Relaxed structures: RbAu3Si

In RbAu3Si, a fraction x of the Si atoms was replaced by Ge. Every composition used one cell of 10 atoms with 2 of these sites, and the atoms and the lattice relaxed.

RbAu3Si (R3m), relaxed in SG4 (VASP):
{"group": "R3m", "cell": {"a": 6.787, "c": 8.493}, "sites": [["Au", "9b", 0.1924, 0.3847, 0.3109], ["Rb", "3a", 0, 0, 0.0008], ["Si", "3a", 0, 0, 0.4127]]}

RbAu3Si (R3m), relaxed in r2SCAN+SOC (our DFT code):
{"group": "R3m", "cell": {"a": 6.791, "c": 8.727}, "sites": [["Au", "9b", 0.1925, 0.3849, 0.311], ["Rb", "3a", 0, 0, 0.0008], ["Si", "3a", 0, 0, 0.4123]]}

RbAu3Si (R3m), relaxed in PBE0 (VASP):
{"group": "R3m", "cell": {"a": 6.86, "c": 8.7}, "sites": [["Au", "9b", 0.191, 0.3821, 0.3103], ["Rb", "3a", 0, 0, 0.9998], ["Si", "3a", 0, 0, 0.4155]]}

Rb2Au6SiGe (R3m), relaxed in PBEsol (our DFT code):
{"group": "R3m", "cell": {"a": 6.83, "c": 17.278}, "sites": [["Au", "9b", 0.052, 0.526, 0.4922], ["Au", "9b", 0.0573, 0.5286, 0.9859], ["Ge", "3a", 0, 0, 0.7052], ["Rb", "3a", 0, 0, 0.0031], ["Rb", "3a", 0, 0, 0.4982], ["Si", "3a", 0, 0, 0.2052]]}

Rb2Au6SiGe (R3m), relaxed in r2SCAN (our DFT code):
{"group": "R3m", "cell": {"a": 6.857, "c": 17.712}, "sites": [["Au", "9b", 0.049, 0.5245, 0.4912], ["Au", "9b", 0.0564, 0.5282, 0.9865], ["Ge", "3a", 0, 0, 0.7057], ["Rb", "3a", 0, 0, 0.0021], ["Rb", "3a", 0, 0, 0.4988], ["Si", "3a", 0, 0, 0.2064]]}

Rb2Au6SiGe (R3m), relaxed in LDA (GPAW):
{"group": "R3m", "cell": {"a": 6.796, "c": 16.99}, "sites": [["Au", "9b", 0.0522, 0.5261, 0.4922], ["Au", "9b", 0.057, 0.5285, 0.9865], ["Ge", "3a", 0, 0, 0.7047], ["Rb", "3a", 0, 0, 0.0025], ["Rb", "3a", 0, 0, 0.4984], ["Si", "3a", 0, 0, 0.2046]]}

Rb2Au6SiGe (R3m), relaxed in SG4 (VASP):
{"group": "R3m", "cell": {"a": 6.837, "c": 17.183}, "sites": [["Au", "9b", 0.0519, 0.5259, 0.4922], ["Au", "9b", 0.0571, 0.5285, 0.9858], ["Ge", "3a", 0, 0, 0.7053], ["Rb", "3a", 0, 0, 0.0032], ["Rb", "3a", 0, 0, 0.4984], ["Si", "3a", 0, 0, 0.2053]]}

Rb2Au6SiGe (R3m), relaxed in r2SCAN+SOC (our DFT code):
{"group": "R3m", "cell": {"a": 6.839, "c": 17.667}, "sites": [["Au", "9b", 0.1922, 0.3845, 0.8417], ["Au", "9b", 0.1955, 0.391, 0.347], ["Ge", "3a", 0, 0, 0.2949], ["Rb", "3a", 0, 0, 0.5012], ["Rb", "3a", 0, 0, 0.9973], ["Si", "3a", 0, 0, 0.7944]]}

Rb2Au6SiGe (R3m), relaxed in PBE0 (VASP):
{"group": "R3m", "cell": {"a": 6.91, "c": 17.6}, "sites": [["Au", "9b", 0.1906, 0.3812, 0.8423], ["Au", "9b", 0.1942, 0.3883, 0.3472], ["Ge", "3a", 0, 0, 0.2931], ["Rb", "3a", 0, 0, 0.5015], ["Rb", "3a", 0, 0, 0.9979], ["Si", "3a", 0, 0, 0.7929]]}

Rb2Au6SiGe (R3m), relaxed in optB88-vdW (SIESTA):
{"group": "R3m", "cell": {"a": 6.992, "c": 17.296}, "sites": [["Au", "9b", 0.1922, 0.3844, 0.8408], ["Au", "9b", 0.1957, 0.3914, 0.3471], ["Ge", "3a", 0, 0, 0.296], ["Rb", "3a", 0, 0, 0.5012], ["Rb", "3a", 0, 0, 0.9972], ["Si", "3a", 0, 0, 0.7959]]}

RbAu3Ge (R3m), relaxed in HSE06 (our DFT code):
{"group": "R3m", "cell": {"a": 6.956, "c": 8.945}, "sites": [["Au", "9b", 0.1946, 0.3891, 0.311], ["Ge", "3a", 0, 0, 0.4109], ["Rb", "3a", 0, 0, 0.002]]}

RbAu3Ge (R3m), relaxed in PBEsol (our DFT code):
{"group": "R3m", "cell": {"a": 6.884, "c": 8.734}, "sites": [["Au", "9b", 0.196, 0.392, 0.3122], ["Ge", "3a", 0, 0, 0.4072], ["Rb", "3a", 0, 0, 0.0022]]}

RbAu3Ge (R3m), relaxed in r2SCAN (our DFT code):
{"group": "R3m", "cell": {"a": 6.906, "c": 8.958}, "sites": [["Au", "9b", 0.195, 0.3901, 0.3117], ["Ge", "3a", 0, 0, 0.4093], ["Rb", "3a", 0, 0, 0.0019]]}

RbAu3Ge (R3m), relaxed in LDA (GPAW):
{"group": "R3m", "cell": {"a": 6.849, "c": 8.556}, "sites": [["Au", "9b", 0.1959, 0.3919, 0.3128], ["Ge", "3a", 0, 0, 0.4058], ["Rb", "3a", 0, 0, 0.0018]]}
